Crystal record: LiCaZnF6 (P312)

LiCaZnF6 was modelled from LiSrZnF6 (P312) by replacing Sr by Ca.

Method
Structure relaxed by r2SCAN in our DFT code. Relaxed separately: the hybrid HSE06 (our DFT code), PBEsol (our DFT code) and the machine-learned potential PET-MAD-S 1.6.

Computing times, on virtual CPUs of a shared AMD EPYC server
Method | k-points | One run
r2SCAN (our DFT code) | 7×7×6 | 35 s on 1 CPU
PBEsol (our DFT code) | 7×7×6 | 25 s on 1 CPU
revTPSS (VASP) | 7×7×6 | not given
mBEEF (VASP) | 7×7×6 | not given
HSE06 (our DFT code) | 7×7×6 | 1.9 min on 4 CPUs
PET-MAD-S 1.6 | n/a | under 1 s on 1 CPU
One run is the wall time to compute the 9-atom cell from scratch, at fixed geometry with those k-points, plus any analysis of its bands, orbitals and charges, which differs between methods.

HSE06 tends to make a metal's bands too wide and its moments too large, so a GGA is often nearer to measurement. The density of states is a broadened average over interpolated bands, and can be 20% or more from the value at the Fermi level itself. A review of the runs doubts the band gap and density of states, as a missing or small moment may come from starting with too little spin, or none. A review of the runs doubts the band gap and density of states from HSE06 (our DFT code), as the run may have ended in a false, metastable or unconverged electronic or spin state.

Structure
The crystal is trigonal (P312). Its primitive cell in extended XYZ format, in Å:
9
Lattice="2.5326 -4.3866 0 2.5326 4.3866 0 0 0 4.9226" pbc="T T T"
Li 0 0 0
F 0.938 -1.365 3.828
F 3.245 -2.892 3.828
F 3.414 -0.13 3.828
F 4.127 -1.365 1.095
F 1.82 -2.892 1.095
F 1.651 -0.13 1.095
Zn 2.533 -1.462 0
Ca 2.533 1.462 2.461

Properties
Property | Method and value
Formation energy (eV/atom) | r2SCAN gives −2.930, HSE06 gives −2.695, PBEsol gives −2.702, PET-MAD-S 1.6 gives −2.963
Volume per atom (Å³) | r2SCAN gives 12.15, HSE06 gives 12.45, PBEsol gives 12.20, PET-MAD-S 1.6 gives 12.23
Bulk modulus (GPa) | PBEsol gives 64, PET-MAD-S 1.6 gives 66
Density of states at E_F (states/eV per atom) | r2SCAN gives 1.05, HSE06 gives 0.91, PBEsol gives 1.05
Shear modulus (GPa) | PBEsol gives 24, PET-MAD-S 1.6 gives 34
Debye temperature from elasticity (K) | PBEsol gives 386, PET-MAD-S 1.6 gives 454

It has no band gap in r2SCAN, and the states at the Fermi level are mainly F p and Zn d. It has none in HSE06 either.

Stability
At 0 K, r2SCAN finds no imaginary vibration at the zone centre, though HSE06 finds it unstable, with imaginary vibration at the zone centre (down to 383i cm⁻¹).